Relaxed structures: Sr6SiSn2

One point defect at a time was put into Sr6SiSn2: Sr vacancy (11-fold site); Sn vacancy. The perfect cell has 27 atoms. Its lattice was held, and the atoms relaxed.

Sr6SiSn2 (P31m), relaxed in r2SCAN:
{"group": "P31m", "cell": {"a": 8.734, "c": 5.01}, "sites": [["Si", "1a", 0, 0, 0.5001], ["Sn", "2b", "1/3", "2/3", 0.9991], ["Sr", "3c", 0, 0.2486, 0.0003], ["Sr", "3c", 0, 0.5867, 0.5002]]}

Sr6SiSn2 (P31m), relaxed in PBEsol:
{"group": "P31m", "cell": {"a": 8.629, "c": 4.939}, "sites": [["Si", "1a", 0, 0, 0.4999], ["Sn", "2b", "1/3", "2/3", 0.0005], ["Sr", "3c", 0, 0.4139, 0.4999], ["Sr", "3c", 0, 0.7522, 0.9998]]}

A neutral Sn vacancy in Sr6SiSn2 (P31m), 27-atom cell, spin-polarized, relaxed in r2SCAN:
{"group": "R3", "cell": {"a": 15.128, "c": 15.029}, "sites": [["Si", "9b", 0.0001, 0.6788, 0.5003], ["Sn", "3a", 0, 0, 0.6708], ["Sn", "3a", 0, 0, 0.9996], ["Sn", "9b", 0.0004, 0.3234, 0.3316], ["Sr", "9b", 0.0566, 0.2005, 0.5111], ["Sr", "9b", 0.062, 0.2013, 0.8386], ["Sr", "9b", 0.0687, 0.2148, 0.1503], ["Sr", "9b", 0.1635, 0.749, 0.6718], ["Sr", "9b", 0.1659, 0.7495, 0.3391], ["Sr", "9b", 0.176, 0.7344, 0.9893]]}

A neutral Sn vacancy in Sr6SiSn2 (P31m), 27-atom cell, spin-polarized, relaxed in PBEsol (doubtful):
{"group": "R3", "cell": {"a": 14.945, "c": 14.816}, "sites": [["Si", "9b", 0.0108, 0.6712, 0.8332], ["Sn", "3a", 0, 0, 0.3386], ["Sn", "3a", 0, 0, 0.6737], ["Sn", "9b", 0.0005, 0.3242, 0.9973], ["Sr", "9b", 0.0552, 0.1988, 0.1779], ["Sr", "9b", 0.0593, 0.1986, 0.5042], ["Sr", "9b", 0.0676, 0.2167, 0.8171], ["Sr", "9b", 0.1614, 0.7464, 0.3345], ["Sr", "9b", 0.165, 0.7486, 0.0066], ["Sr", "9b", 0.176, 0.7322, 0.6584]]}
